Relaxed structures: HfTa3Si2

One point defect at a time was put into HfTa3Si2: Hf vacancy; Hf-on-Ta antisite (next to 4 Hf, 4 Si and 7 Ta). The perfect cell has 36 atoms. Its lattice was held, and the atoms relaxed.

A neutral Hf vacancy in HfTa3Si2 (Fmm2), 36-atom cell, relaxed in r2SCAN:
{"group": "Amm2", "cell": {"a": 8.894, "b": 15.258, "c": 8.77}, "sites": [["Hf", "2a", 0, 0, 0.6649], ["Hf", "4d", 0, 0.1664, 0.1694], ["Hf", "4e", 0.5, 0.1654, 0.6666], ["Si", "8f", 0.2503, 0.2499, 0.259], ["Si", "8f", 0.2511, 0.0831, 0.761], ["Si", "8f", 0.2571, 0.081, 0.255], ["Ta", "2a", 0, 0, 0.3404], ["Ta", "2b", 0.5, 0, 0.8646], ["Ta", "4c", 0.1548, 0, 0.0064], ["Ta", "4c", 0.3387, 0, 0.51], ["Ta", "4d", 0, 0.1664, 0.8438], ["Ta", "4e", 0.5, 0.1641, 0.338], ["Ta", "8f", 0.1603, 0.1659, 0.5072], ["Ta", "8f", 0.3406, 0.1679, 0.008]]}

A neutral Hf vacancy in HfTa3Si2 (Fmm2), 36-atom cell, relaxed in PBEsol:
{"group": "Amm2", "cell": {"a": 8.847, "b": 15.212, "c": 8.722}, "sites": [["Hf", "2a", 0, 0, 0.6645], ["Hf", "4d", 0, 0.1661, 0.1691], ["Hf", "4e", 0.5, 0.1653, 0.6664], ["Si", "8f", 0.2503, 0.2498, 0.2588], ["Si", "8f", 0.2511, 0.0831, 0.761], ["Si", "8f", 0.2579, 0.0808, 0.2549], ["Ta", "2a", 0, 0, 0.3405], ["Ta", "2b", 0.5, 0, 0.8653], ["Ta", "4c", 0.1545, 0, 0.0066], ["Ta", "4c", 0.3395, 0, 0.5104], ["Ta", "4d", 0, 0.1667, 0.8439], ["Ta", "4e", 0.5, 0.1647, 0.3388], ["Ta", "8f", 0.1601, 0.1658, 0.507], ["Ta", "8f", 0.3411, 0.1678, 0.0079]]}

A neutral Hf-on-Ta antisite (next to 4 Hf, 4 Si and 7 Ta) in HfTa3Si2 (Fmm2), 36-atom cell, relaxed in r2SCAN:
36
Lattice="0 0 -8.7705 -7.6288 0 -4.3852 0 8.8945 0" pbc="T T T"
Ta -7.626 3.019 -11.77
Ta -5.086 4.441 -10.322
Si -6.361 2.223 -9.587
Si -3.811 2.223 -9.587
Si -6.37 6.674 -9.6
Si -3.802 6.674 -9.6
Hf -5.086 0.001 -8.776
Hf -0.003 0.005 -8.767
Hf -2.538 4.445 -8.776
Ta -2.539 1.431 -7.385
Ta -5.086 2.966 -7.386
Hf -5.086 5.834 -7.376
Ta -0.014 5.887 -7.383
Ta -2.535 7.475 -7.383
Ta -0.004 0.005 -5.929
Ta -2.543 4.45 -5.919
Ta -5.086 8.892 -5.919
Si -6.36 2.223 -5.195
Si -3.812 2.223 -5.195
Si -1.272 2.224 -5.199
Si -6.371 6.676 -5.176
Si -3.801 6.676 -5.176
Si -1.272 6.677 -5.196
Hf -2.54 0.005 -4.382
Hf -5.086 4.444 -4.37
Hf -0.005 4.445 -4.391
Ta -5.086 1.431 -2.998
Ta -0.004 1.431 -3
Ta -2.546 3.019 -2.999
Ta -2.529 5.887 -2.998
Ta -5.086 7.476 -2.997
Ta -0.008 7.475 -2.998
Ta -2.539 0.005 -1.543
Ta 0 4.45 -1.534
Si -1.271 2.224 -0.814
Si -1.271 6.677 -0.811

A neutral Hf-on-Ta antisite (next to 4 Hf, 4 Si and 7 Ta) in HfTa3Si2 (Fmm2), 36-atom cell, relaxed in PBEsol:
36
Lattice="0 0 -8.7215 -7.6059 0 -4.3608 0 8.847 0" pbc="T T T"
Ta -7.604 3.006 -11.705
Ta -5.071 4.419 -10.266
Si -6.341 2.211 -9.534
Si -3.8 2.211 -9.534
Si -6.349 6.638 -9.546
Si -3.792 6.638 -9.546
Hf -5.071 0.002 -8.725
Hf -0.003 0.005 -8.716
Hf -2.53 4.422 -8.725
Ta -2.532 1.419 -7.344
Ta -5.071 2.954 -7.345
Hf -5.071 5.8 -7.336
Ta -0.014 5.851 -7.342
Ta -2.53 7.439 -7.342
Ta -0.004 0.005 -5.896
Ta -2.534 4.426 -5.886
Ta -5.071 8.845 -5.887
Si -6.34 2.211 -5.166
Si -3.801 2.211 -5.166
Si -1.268 2.211 -5.171
Si -1.268 6.641 -5.168
Si -6.35 6.64 -5.148
Si -3.791 6.64 -5.148
Hf -2.532 0.005 -4.355
Hf -0.005 4.422 -4.364
Hf -5.071 4.421 -4.343
Ta -5.071 1.419 -2.982
Ta -0.003 1.419 -2.984
Ta -2.537 3.006 -2.983
Ta -2.522 5.851 -2.981
Ta -5.071 7.44 -2.981
Ta -0.005 7.439 -2.982
Ta -2.532 0.005 -1.535
Ta -0.001 4.426 -1.526
Si -1.267 2.211 -0.81
Si -1.267 6.641 -0.807
